Relaxed structures: BaPdIn

In BaPdIn, every Pd atom was replaced by Cu or Au. Each began in the structure of BaPdIn, and the atoms and the lattice relaxed within its symmetry.

BaPdIn (P-6m2), relaxed in PBEsol (our DFT code):
{"group": "P-6m2", "cell": {"a": 4.67, "c": 4.595}, "sites": [["Ba", "1e", "2/3", "1/3", 0], ["In", "1d", "1/3", "2/3", 0.5], ["Pd", "1b", 0, 0, 0.5]]}

BaPdIn (P-6m2), relaxed in SG4 (VASP):
{"group": "P-6m2", "cell": {"a": 4.679, "c": 4.58}, "sites": [["Ba", "1e", "2/3", "1/3", 0], ["In", "1d", "1/3", "2/3", 0.5], ["Pd", "1b", 0, 0, 0.5]]}

BaPdIn (P-6m2), relaxed in r2SCAN+rVV10 (VASP):
{"group": "P-6m2", "cell": {"a": 4.696, "c": 4.684}, "sites": [["Ba", "1e", "2/3", "1/3", 0], ["In", "1d", "1/3", "2/3", 0.5], ["Pd", "1b", 0, 0, 0.5]]}

BaPdIn (P-6m2), relaxed in HSE06 (our DFT code):
{"group": "P-6m2", "cell": {"a": 4.745, "c": 4.712}, "sites": [["Ba", "1e", "2/3", "1/3", 0], ["In", "1d", "1/3", "2/3", 0.5], ["Pd", "1b", 0, 0, 0.5]]}

BaPdIn (P-6m2), relaxed in LDA (SIESTA):
{"group": "P-6m2", "cell": {"a": 4.641, "c": 4.495}, "sites": [["Ba", "1e", "2/3", "1/3", 0], ["In", "1d", "1/3", "2/3", 0.5], ["Pd", "1b", 0, 0, 0.5]]}

BaCuIn (P-6m2), relaxed in PBEsol (our DFT code):
{"group": "P-6m2", "cell": {"a": 4.682, "c": 4.502}, "sites": [["Ba", "1e", "2/3", "1/3", 0], ["Cu", "1b", 0, 0, 0.5], ["In", "1d", "1/3", "2/3", 0.5]]}

BaCuIn (P-6m2), relaxed in SG4 (VASP):
{"group": "P-6m2", "cell": {"a": 4.698, "c": 4.488}, "sites": [["Ba", "1e", "2/3", "1/3", 0], ["Cu", "1b", 0, 0, 0.5], ["In", "1d", "1/3", "2/3", 0.5]]}

BaCuIn (P-6m2), relaxed in r2SCAN+rVV10 (VASP):
{"group": "P-6m2", "cell": {"a": 4.718, "c": 4.585}, "sites": [["Ba", "1e", "2/3", "1/3", 0], ["Cu", "1b", 0, 0, 0.5], ["In", "1d", "1/3", "2/3", 0.5]]}

BaCuIn (P-6m2), relaxed in HSE06 (our DFT code):
{"group": "P-6m2", "cell": {"a": 4.835, "c": 4.525}, "sites": [["Ba", "1e", "2/3", "1/3", 0], ["Cu", "1b", 0, 0, 0.5], ["In", "1d", "1/3", "2/3", 0.5]]}

BaCuIn (P-6m2), relaxed in LDA (SIESTA):
{"group": "P-6m2", "cell": {"a": 4.643, "c": 4.42}, "sites": [["Ba", "1e", "2/3", "1/3", 0], ["Cu", "1b", 0, 0, 0.5], ["In", "1d", "1/3", "2/3", 0.5]]}

BaAuIn (P-6m2), unstable to distortion according to a learned potential, relaxed in PBEsol (our DFT code):
{"group": "P-6m2", "cell": {"a": 4.851, "c": 4.384}, "sites": [["Au", "1b", 0, 0, 0.5], ["Ba", "1e", "2/3", "1/3", 0], ["In", "1d", "1/3", "2/3", 0.5]]}

BaAuIn (P-6m2), unstable to distortion according to a learned potential, relaxed in SG4 (VASP):
{"group": "P-6m2", "cell": {"a": 4.856, "c": 4.362}, "sites": [["Au", "1b", 0, 0, 0.5], ["Ba", "1e", "2/3", "1/3", 0], ["In", "1d", "1/3", "2/3", 0.5]]}

BaAuIn (P-6m2), unstable to distortion according to a learned potential, relaxed in r2SCAN+rVV10 (VASP):
{"group": "P-6m2", "cell": {"a": 4.88, "c": 4.449}, "sites": [["Au", "1b", 0, 0, 0.5], ["Ba", "1e", "2/3", "1/3", 0], ["In", "1d", "1/3", "2/3", 0.5]]}

BaAuIn (P-6m2), unstable to distortion according to a learned potential, relaxed in HSE06 (our DFT code):
{"group": "P-6m2", "cell": {"a": 4.943, "c": 4.449}, "sites": [["Au", "1b", 0, 0, 0.5], ["Ba", "1e", "2/3", "1/3", 0], ["In", "1d", "1/3", "2/3", 0.5]]}

BaAuIn (P-6m2), unstable to distortion according to a learned potential, relaxed in LDA (SIESTA):
{"group": "P-6m2", "cell": {"a": 4.827, "c": 4.3}, "sites": [["Au", "1b", 0, 0, 0.5], ["Ba", "1e", "2/3", "1/3", 0], ["In", "1d", "1/3", "2/3", 0.5]]}

BaAuIn (P-6m2), held on the lattice of BaPdIn, relaxed in r2SCAN (our DFT code):
{"group": "P-6m2", "cell": {"a": 4.706, "c": 4.758}, "sites": [["Au", "1b", 0, 0, 0.5], ["Ba", "1e", "2/3", "1/3", 0], ["In", "1d", "1/3", "2/3", 0.5]]}

BaAuIn (P-6m2), held on the lattice of BaPdIn, relaxed in PBEsol (our DFT code):
{"group": "P-6m2", "cell": {"a": 4.671, "c": 4.595}, "sites": [["Au", "1b", 0, 0, 0.5], ["Ba", "1e", "2/3", "1/3", 0], ["In", "1d", "1/3", "2/3", 0.5]]}

BaAuIn (P-6m2), held on the lattice of BaPdIn, relaxed in SG4 (VASP):
{"group": "P-6m2", "cell": {"a": 4.679, "c": 4.58}, "sites": [["Au", "1b", 0, 0, 0.5], ["Ba", "1e", "2/3", "1/3", 0], ["In", "1d", "1/3", "2/3", 0.5]]}

BaAuIn (P-6m2), held on the lattice of BaPdIn, relaxed in r2SCAN+rVV10 (VASP):
{"group": "P-6m2", "cell": {"a": 4.697, "c": 4.684}, "sites": [["Au", "1b", 0, 0, 0.5], ["Ba", "1e", "2/3", "1/3", 0], ["In", "1d", "1/3", "2/3", 0.5]]}

BaAuIn (P-6m2), held on the lattice of BaPdIn, relaxed in HSE06 (our DFT code):
{"group": "P-6m2", "cell": {"a": 4.745, "c": 4.712}, "sites": [["Au", "1b", 0, 0, 0.5], ["Ba", "1e", "2/3", "1/3", 0], ["In", "1d", "1/3", "2/3", 0.5]]}

BaAuIn (P-6m2), held on the lattice of BaPdIn, relaxed in LDA (SIESTA):
{"group": "P-6m2", "cell": {"a": 4.641, "c": 4.495}, "sites": [["Au", "1b", 0, 0, 0.5], ["Ba", "1e", "2/3", "1/3", 0], ["In", "1d", "1/3", "2/3", 0.5]]}
